Mg2CuAlTe4 (I-42m)

Mg2CuAlTe4 was derived from Mg2CuAlSe4 (I-42m) by replacing Se by Te.

Method
The geometry is from r2SCAN (VASP, 500 eV cutoff) under symmetry constraints. Values from the hybrid HSE06 (VASP), PBEsol (VASP) and the machine-learned potential PET-OMat-S follow a separate relaxation.

Computing times, on virtual CPUs of a shared Intel Xeon server
Method | k-points | One run
r2SCAN (VASP) | 6×6×6 | not given
r2SCAN (GPAW) | 6×6×6 | 8 min on 8 CPUs
PBEsol (VASP) | 6×6×6 | not given
SCAN (GPAW) | 6×6×6 | 11 min on 4 CPUs
DD-r2SCANH (VASP) | 3×3×3 | not given
HSE06 (VASP) | 3×3×3 | not given
PET-OMat-S | n/a | under 1 s on 1 CPU
One run is the wall time to compute the 8-atom cell from scratch, at fixed geometry with those k-points, plus any analysis of its bands, orbitals and charges, which differs between methods. One run of DD-r2SCANH (VASP) leaves out the run for its permittivity. Semilocal runs correct the energies, forces and stresses of HSE06 (VASP) for a coarse k-mesh, and a single run's time leaves them out.

Spin-orbit coupling is left out of the properties listed below, though the crystal holds Te. The HSE06 k-mesh is coarse, which can put its gap about 0.05 eV off.

Structure
The crystal is tetragonal (I-42m). Its primitive cell in extended XYZ format, in Å:
8
Lattice="-3.1148 3.1148 6.2822 3.1148 -3.1148 6.2822 3.1148 3.1148 -6.2822" pbc="T T T"
Mg 3.115 0 3.141
Mg 0 3.115 3.141
Al 0 0 6.282
Cu 0 0 0
Te 1.565 -1.565 4.836
Te 1.55 1.55 1.446
Te -1.565 1.565 4.836
Te 1.565 1.565 7.728

Mg has 4 Te at 2.78 Å; Al has 4 Te at 2.64 Å; Cu has 4 Te at 2.63 Å.

Properties
Property | r2SCAN | HSE06 | PBEsol | PET-OMat-S
Band gap (eV) | 1.95 | 2.52 | 1.43 | n/a
Formation energy (eV/atom) | −0.720 | −0.756 | −0.534 | −0.592
Volume per atom (Å³) | 30.48 | 30.60 | 30.01 | 31.15
Mean static permittivity | n/a | n/a | 9.5 | n/a
Bulk modulus (GPa) | 45 | n/a | 45 | 41
Harmonic-mean electron mass (m_e) | 0.178 | 0.170 | 0.138 | n/a
Harmonic-mean hole mass (m_e) | 0.56 | 0.57 | 0.43 | n/a
Long-wavelength refractive index | n/a | n/a | 2.75 | n/a
Shear modulus (GPa) | 18 | n/a | 16 | 17

In r2SCAN the gap is direct; the valence edge is mainly Cu d and Te p; the conduction edge is mainly Te s and Al s.

Stability
At 0 K, PBEsol finds no imaginary vibration at the zone centre.